Computed properties of W5V3 (Cmmm)

W5V3 was built from Mo5Cr3 (Cmmm) by replacing Cr by V, then replacing Mo by W.

Method
The geometry is from r2SCAN (VASP, 500 eV cutoff) under symmetry constraints. Values from PBEsol (GPAW) and the machine-learned potential MACE-MPA-0 follow a separate relaxation.

Computing times, on virtual CPUs of a shared Intel Xeon server
Method | k-points | One run
r2SCAN (VASP) | 7×7×8 | not given
PBEsol (GPAW) | 7×7×8 | 2.3 min on 6 CPUs
v2-sregTM (VASP) | 7×7×8 | not given
LAK (VASP) | 7×7×8 | not given
MACE-MPA-0 | n/a | under 1 s on 1 CPU
PBEsol+DMFT (w2dynamics) | 8×8×8 | not given
One run is the wall time to compute the 8-atom cell from scratch, at fixed geometry with those k-points, plus any analysis of its bands, orbitals and charges, which differs between methods. DMFT's k-points and times are for primitive cells, which can have fewer atoms, and one run covers its bands and all the iterations of its loop.

Optical values are for the mean permittivity over polarisations, from direct transitions, broadened by 0.1 eV or more, and lack excitons, local fields and phonons. They have a k-mesh of their own (10×10×12), which can leave them a few per cent off. Free electrons have Gaussian fillings of 0.2 eV here, and an assumed damping of 0.1 eV. In tests on known metals, the reflectance of orange or red light was typically 5 points off, but up to 30 in coloured ones such as copper and gold. In tests on known crystals, the index and extinction at 193 nm were typically 0.1 off, and at times 0.6.

Properties
Property | Method and value
Formation energy (eV/atom) | r2SCAN gives −0.089, PBEsol gives −0.081, MACE-MPA-0 gives −0.084
Volume per atom (Å³) | r2SCAN gives 14.88, PBEsol gives 14.63, MACE-MPA-0 gives 15.14
Reflectance at 589 nm (%) | r2SCAN gives 58.4, PBEsol gives 54.4
Refractive index at 589 nm | r2SCAN gives 3.53, PBEsol gives 3.21
Extinction coefficient at 193 nm | r2SCAN gives 3.32, PBEsol gives 2.94
Bulk modulus (GPa) | MACE-MPA-0 gives 314

It has no band gap in r2SCAN, and the states at the Fermi level are mainly V d and W d. In VASP, PBEsol gives a reflectance at 589 nm of 59.0% (while in GPAW it gives 54.4%), a refractive index at 589 nm of 3.60 (while in GPAW it gives 3.21) and an extinction coefficient at 193 nm of 3.21 (while in GPAW it gives 2.94). Dynamical mean-field theory (PBEsol+DMFT in w2dynamics; U = 4.9 eV and J = 0.64 eV on V d) describes the paramagnet at 600 K. Such results depend on U and J. The paramagnet is a Fermi liquid. It has a mass enhancement of 1.1 and no large unscreened d moment.

Stability
At 0 K, MACE-MPA-0 finds no imaginary vibration in a supercell of 64 atoms.

Structure
data_W5V3
_symmetry_space_group_name_H-M 'Cmmm'
_symmetry_Int_Tables_number 65
_cell_length_a 6.2
_cell_length_b 8.778
_cell_length_c 4.374
_cell_angle_alpha 90
_cell_angle_beta 90
_cell_angle_gamma 90
loop_
_atom_site_label
_atom_site_fract_x
_atom_site_fract_y
_atom_site_fract_z
V1 0 0.5 0
V2 0 0.2508 0.5
W1 0 0 0
W2 0.25 0.25 0
W3 0.2541 0 0.5